Crystal record: SrCaYAgSe4 (P2/m)

This crystal was modelled from Ca2YAgSe4 (P2/m) by replacing 50% of the Ca by Sr in an ordered pattern.

Method
Our DFT code relaxed the cell in HSE06, with our DFT code's soft PAW datasets, plane waves to 420 eV, Gaussian smearing of 0.02 eV. A copy was also relaxed with r2SCAN (our DFT code) and the machine-learned potential SevenNet-l3i5.

Computing times, on virtual CPUs of a shared AMD EPYC server
Method | k-points | One run
HSE06 (our DFT code) | 4×6×4 | 95 s on 4 CPUs
r2SCAN (our DFT code) | 4×6×4 | 85 s on 1 CPU
r2SCAN+D3(BJ)-ATM (our DFT code) | 4×6×4 | 52 s on 1 CPU
MS0 (VASP) | 4×6×4 | not given
DD-r2SCANH (VASP) | 2×4×2 | not given
SevenNet-l3i5 | n/a | under 1 s on 1 CPU
One run is the wall time to compute the 8-atom cell from scratch, at fixed geometry with those k-points, plus any analysis of its bands, orbitals and charges, which differs between methods. One run of DD-r2SCANH (VASP) leaves out the run for its permittivity.

Properties
Property | Method and value
Band gap (eV) | HSE06 gives 1.83, r2SCAN gives 1.29
Formation energy (eV/atom) | HSE06 gives −1.795, r2SCAN gives −1.851, SevenNet-l3i5 gives −1.595
Volume per atom (Å³) | HSE06 gives 26.36, r2SCAN gives 26.33, SevenNet-l3i5 gives 26.73
Bulk modulus (GPa) | SevenNet-l3i5 gives 51
Harmonic-mean electron mass (m_e) | r2SCAN gives 0.453
Harmonic-mean hole mass (m_e) | r2SCAN gives 0.59

In HSE06 the gap is indirect. LDA in the program VASP disagrees on the band gap, giving 0.51 eV. PBEsol in our DFT code disagrees on the band gap, giving 0.67 eV.

Stability
At 0 K, HSE06 finds a vibration that is very soft or unstable, though r2SCAN finds no imaginary vibration at the zone centre. Its HSE06 energy of mixing from Ca2YAgSe4 and Sr2YAgSe4 in the P2/m structure is −12 meV/atom.

Structure
The crystal is monoclinic (P2/m). Its primitive cell in extended XYZ format, in Å:
8
Lattice="7.2076 0 0.0103 0 4.2111 0 -2.4346 0 6.9453" pbc="T T T"
Sr 3.604 2.106 0.005
Ca 2.387 0 3.478
Se -0.075 0 5.081
Se 4.848 0 1.875
Se 1.099 2.106 1.807
Se 3.674 2.106 5.149
Y -1.217 2.106 3.473
Ag 0 0 0